Computed properties of SrCdC2N4 (Cmcm)

SrCdC2N4 was built from SrZnC2N4 (Cmcm) by replacing Zn by Cd.

Method
Structure relaxed by r2SCAN in our DFT code. Also run on that structure: the hybrid HSE06 (our DFT code). Relaxed separately: PBEsol (our DFT code) and the machine-learned potential SevenNet-0.

Computing times, on virtual CPUs of a shared AMD EPYC server
Method | k-points | One run
r2SCAN (our DFT code) | 7×4×7 | 1.7 min on 1 CPU
PBEsol (our DFT code) | 7×4×7 | 76 s on 1 CPU
TASK (VASP) | 7×4×7 | not given
HSE06 (our DFT code) | 4×2×4 | 53 s on 2 CPUs
SevenNet-0 | n/a | under 1 s on 1 CPU
One run is the wall time to compute the 16-atom cell from scratch, at fixed geometry with those k-points, plus any analysis of its bands, orbitals and charges, which differs between methods.

A machine-learned potential finds that this structure, once disturbed, distorts and gains at least 5 meV per atom. The formation energy's elemental references include diamond-cubic C.

Properties
Property | r2SCAN | HSE06 | PBEsol | SevenNet-0
Band gap (eV) | 2.83 | 3.71 | 2.50 | n/a
Formation energy (eV/atom) | −0.497 | n/a | −0.392 | −0.445
Volume per atom (Å³) | 16.13 | n/a | 15.85 | 16.83
Harmonic-mean electron mass (m_e) | 0.791 | n/a | 0.872 | n/a
Harmonic-mean hole mass (m_e) | 1.77 | n/a | 1.80 | n/a
Long-wavelength refractive index | 1.82 | n/a | 1.89 | n/a

In r2SCAN the gap is direct; the valence edge is mainly N p.

Stability
At 0 K, r2SCAN finds it unstable, with imaginary vibration at the zone centre (down to 73i cm⁻¹).

Structure
data_SrCdC2N4
_symmetry_space_group_name_H-M 'Cmcm'
_symmetry_Int_Tables_number 63
_cell_length_a 3.788
_cell_length_b 20.325
_cell_length_c 6.706
_cell_angle_alpha 90
_cell_angle_beta 90
_cell_angle_gamma 90
loop_
_atom_site_label
_atom_site_fract_x
_atom_site_fract_y
_atom_site_fract_z
C1 0 0 0
C2 0 0.2598 0.25
N1 0 0.3213 0.25
N2 0 0.2006 0.25
N3 0 0.0601 0.0177
Cd1 0 0.126 0.75
Sr1 0 0.6162 0.25

Sr has 6 N at 2.55 to 2.70 Å; Cd has 4 N at 2.18 to 2.24 Å.